Relaxed structures: TiIrGe

Films of TiIrGe with (11-20) faces were cut to different thicknesses. Each has the bulk's composition, and bare surfaces. Indices refer to the conventional cell of the ordered crystal (P-6m2). The in-plane lattice was held at the bulk's, and all atoms relaxed.

The (11-20) surface of TiIrGe (P-6m2), 4.2 Å film, relaxed in r2SCAN:
6
Lattice="2.8665 0 0 0 7.3667 0 0 0 15.1191" pbc="T T F"
Ge 1.433 5.987 6.164
Ir 1.433 1.416 6.619
Ti 0 3.646 6.906
Ti 0 7.33 8.213
Ir 1.433 5.1 8.5
Ge 1.433 2.304 8.955

The (11-20) surface of TiIrGe (P-6m2), 4.2 Å film, relaxed in PBEsol:
6
Lattice="2.8417 0 0 0 7.3409 0 0 0 15.1191" pbc="T T F"
Ge 1.421 5.99 6.168
Ir 1.421 1.393 6.63
Ti 0 3.629 6.884
Ti 0 7.299 8.236
Ir 1.421 5.063 8.489
Ge 1.421 2.319 8.951

The (11-20) surface of TiIrGe (P-6m2), 6.4 Å film, relaxed in r2SCAN:
9
Lattice="2.8665 0 0 0 7.3667 0 0 0 17.2383" pbc="T T F"
Ge 1.433 6.021 6.168
Ir 1.433 1.131 6.673
Ti 0 3.689 6.775
Ti 0 0.022 8.619
Ge 1.433 2.561 8.619
Ir 1.433 5.203 8.619
Ti 0 3.689 10.464
Ir 1.433 1.131 10.565
Ge 1.433 6.021 11.071

The (11-20) surface of TiIrGe (P-6m2), 6.4 Å film, relaxed in PBEsol:
9
Lattice="2.8417 0 0 0 7.3409 0 0 0 17.2383" pbc="T T F"
Ge 1.421 6.008 6.19
Ir 1.421 1.141 6.67
Ti 0 3.652 6.762
Ti 0 0.026 8.619
Ge 1.421 2.56 8.619
Ir 1.421 5.176 8.619
Ti 0 3.652 10.476
Ir 1.421 1.141 10.569
Ge 1.421 6.008 11.048

The (11-20) surface of TiIrGe (P-6m2), 8.5 Å film, relaxed in r2SCAN:
12
Lattice="2.8665 0 0 0 7.3667 0 0 0 19.3574" pbc="T T F"
Ge 1.433 6.039 6.249
Ir 1.433 1.213 6.63
Ti 0 3.636 6.682
Ti 0 0.017 8.531
Ir 1.433 4.989 8.612
Ge 1.433 2.522 8.667
Ir 1.433 1.306 10.745
Ge 1.433 6.206 10.691
Ti 0 3.7 10.827
Ir 1.433 4.896 12.727
Ti 0 7.319 12.676
Ge 1.433 2.356 13.109

The (11-20) surface of TiIrGe (P-6m2), 8.5 Å film, relaxed in PBEsol:
12
Lattice="2.8417 0 0 0 7.3409 0 0 0 19.3574" pbc="T T F"
Ge 1.421 6.022 6.26
Ir 1.421 1.201 6.636
Ti 0 3.596 6.689
Ti 0 0.031 8.556
Ir 1.421 4.981 8.604
Ge 1.421 2.519 8.672
Ge 1.421 6.19 10.686
Ir 1.421 1.311 10.753
Ti 0 3.702 10.801
Ir 1.421 4.872 12.722
Ti 0 7.267 12.668
Ge 1.421 2.352 13.098

The (11-20) surface of TiIrGe (P-6m2), 10.6 Å film, relaxed in r2SCAN:
15
Lattice="2.8665 0 0 0 7.3667 0 0 0 21.4765" pbc="T T F"
Ge 1.433 6.039 6.22
Ir 1.433 1.213 6.627
Ti 0 3.637 6.694
Ti 0 7.364 8.53
Ir 1.433 5.003 8.59
Ge 1.433 2.496 8.683
Ir 1.433 1.209 10.738
Ti 0 3.739 10.738
Ge 1.433 6.164 10.738
Ge 1.433 2.496 12.793
Ir 1.433 5.003 12.886
Ti 0 7.364 12.947
Ir 1.433 1.213 14.849
Ti 0 3.637 14.783
Ge 1.433 6.039 15.256

The (11-20) surface of TiIrGe (P-6m2), 10.6 Å film, relaxed in PBEsol:
15
Lattice="2.8417 0 0 0 7.3409 0 0 0 21.4765" pbc="T T F"
Ge 1.421 6.016 6.242
Ir 1.421 1.199 6.636
Ti 0 3.601 6.694
Ti 0 0.006 8.556
Ir 1.421 4.985 8.596
Ge 1.421 2.495 8.684
Ir 1.421 1.223 10.738
Ti 0 3.738 10.738
Ge 1.421 6.151 10.738
Ge 1.421 2.495 12.792
Ti 0 0.006 12.921
Ir 1.421 4.985 12.881
Ir 1.421 1.199 14.841
Ti 0 3.601 14.783
Ge 1.421 6.016 15.234
